Relaxed structures: Cd2Hg2Cl3I5

One point defect at a time was put into Cd2Hg2Cl3I5: Cd vacancy (next to 4 Cl); I interstitial. The perfect cell has 24 atoms. Its lattice was held, and the atoms relaxed.

A neutral I interstitial in Cd2Hg2Cl3I5 (Pmm2), 24-atom cell, spin-polarized, relaxed in PBE+D3(BJ) (VASP):
25
Lattice="-4.3886 -4.308 0 4.3886 -4.308 0 0 -4.308 22.4054" pbc="T T T"
I -1.733 -3.959 1.489
I 2.416 -4.084 1.689
Cl -1.847 -5.69 4.368
I 0.554 -7.388 4.532
Cl -0.432 -2.591 4.956
Cd -0.071 -4.878 6.067
Cd 0.106 -9.425 6.604
Cl 2.119 -4.352 7.225
Cl -2.076 -4.586 7.676
I 0.076 -6.749 9.433
I -0.004 -2.397 9.455
Cd -2.132 -6.381 11.095
Cd 2.194 -6.406 11.21
I 2.288 -8.613 12.92
I -2.129 -8.545 12.9
Cl 0.044 -10.789 14.951
Cl 0.125 -6.483 14.955
Hg 0.091 -8.808 16.413
Hg 0.096 -4.496 16.411
I -2.099 -8.061 17.989
I 2.287 -8.118 18.008
I 0.014 -10.332 20.435
I 0.124 -5.975 20.452
Hg 2.189 -10.485 22.134
Hg -2.202 -10.574 22.318
